Computed properties of MoSi2C3 (P3m1)

The starting structure is that of SiC (P6_3mc), with 1/3 of the Si replaced by Mo in one ordered arrangement.

How was it computed?
Structure relaxed by PBEsol in the program Quantum ESPRESSO. Relaxed separately: the machine-learned potential PET-OMat-S.

Computing times, on virtual CPUs of a shared server
Method | k-points | One run
PBEsol (Quantum ESPRESSO) | 12×12×2 | 4.4 min on 8 CPUs
TPSS (Quantum ESPRESSO) | 12×12×2 | 9.4 min on 6 CPUs
PET-OMat-S | n/a | under 1 s on 1 CPU
One run is the wall time to compute the 12-atom cell from scratch, at fixed geometry with those k-points, plus any analysis of its bands, orbitals and charges, which differs between methods.

The density of states is a broadened average over interpolated bands, and can be 20% or more from the value at the Fermi level itself. The formation energy's elemental references include diamond-cubic C.

Where are the atoms?
data_MoSi2C3
_symmetry_space_group_name_H-M 'P3m1'
_symmetry_Int_Tables_number 156
_cell_length_a 3.092
_cell_length_b 3.092
_cell_length_c 16.026
_cell_angle_alpha 90
_cell_angle_beta 90
_cell_angle_gamma 120
loop_
_atom_site_label
_atom_site_fract_x
_atom_site_fract_y
_atom_site_fract_z
C1 0.3333 0.6667 0.1341
C2 0.3333 0.6667 0.6042
C3 0.6667 0.3333 0.2907
C4 0 0 0.788
C5 0 0 0.4479
C6 0.6667 0.3333 0.9769
Si1 0.6667 0.3333 0.1719
Si2 0 0 0.3288
Si3 0.3333 0.6667 0.4862
Si4 0.3333 0.6667 0.0146
Mo1 0 0 0.6644
Mo2 0.6667 0.3333 0.8461

What is known of its stability?
At 0 K, PET-OMat-S finds no imaginary vibration in a supercell of 48 atoms. In PBEsol it is unstable against its elements.

What does the calculation predict?
Formation energy (eV/atom): PBEsol gives 0.045, PET-OMat-S gives 0.039
Volume per atom (Å³): PBEsol gives 11.06, PET-OMat-S gives 11.22
Bulk modulus (GPa): PET-OMat-S gives 210
Density of states within 0.4 eV of E_F (states/eV per atom): PBEsol gives 0.31

It has no band gap in PBEsol, and the states at the Fermi level are mainly Mo d.